Relaxed structures: ZrSiO4

Films of ZrSiO4 with (110) faces were cut to different thicknesses. Each has the bulk's composition, and bare surfaces. The in-plane lattice was held at the bulk's, and all atoms relaxed.

The (110) surface of ZrSiO4 (I41/amd), 4.7 Å film, relaxed in PBEsol (VASP):
12
Lattice="5.555 0.0001 0 -2.3294 5.043 0 0 0 17.0671" pbc="T T F"
O 1.231 0.768 6.415
O 1.995 4.275 6.415
Si 0 0 7.192
Zr 1.613 2.522 7.465
O -0.285 1.379 8.136
O 3.51 3.664 8.136
O 2.493 1.379 8.931
O 0.733 3.664 8.931
Zr -1.165 2.521 9.602
Si 2.777 0 9.875
O 4.008 0.768 10.652
O -0.782 4.275 10.652

The (110) surface of ZrSiO4 (I41/amd), 7.0 Å film, relaxed in PBEsol (VASP):
18
Lattice="5.555 0.0001 0 -2.3294 5.043 0 0 0 19.4069" pbc="T T F"
O 1.221 0.778 6.426
O 2.004 4.265 6.426
Si 0 0 7.225
Zr 1.613 2.522 7.456
O -0.281 1.356 8.181
O 3.507 3.687 8.181
O 2.617 1.384 8.853
O 0.609 3.659 8.853
Si 2.777 0 9.703
Zr -1.165 2.521 9.703
O 4.101 0.435 10.554
O -0.876 4.608 10.554
O 0.264 2.208 11.226
O 2.962 2.835 11.226
Zr 0 0 11.951
Si 1.613 2.522 12.182
O 1.419 1.086 12.981
O 1.807 3.957 12.981

The (110) surface of ZrSiO4 (I41/amd), 9.4 Å film, relaxed in PBEsol (VASP):
24
Lattice="5.555 0.0001 0 -2.3294 5.043 0 0 0 21.7468" pbc="T T F"
O 1.225 0.778 6.427
O 2.001 4.265 6.427
Si 0 0 7.221
Zr 1.613 2.522 7.459
O -0.288 1.358 8.172
O 3.513 3.685 8.172
O 2.615 1.387 8.864
O 0.61 3.656 8.864
Si 2.777 0 9.724
Zr -1.165 2.521 9.691
O 4.079 0.451 10.587
O -0.854 4.592 10.587
O 0.311 2.071 11.16
O 2.915 2.972 11.16
Si 1.613 2.522 12.023
Zr 0 0 12.055
O 1.775 1.134 12.883
O 1.451 3.909 12.883
O 4.678 1.163 13.575
O -1.452 3.88 13.575
Zr 2.777 0 14.287
Si -1.165 2.521 14.526
O 3.166 1.743 15.32
O 0.06 3.3 15.32
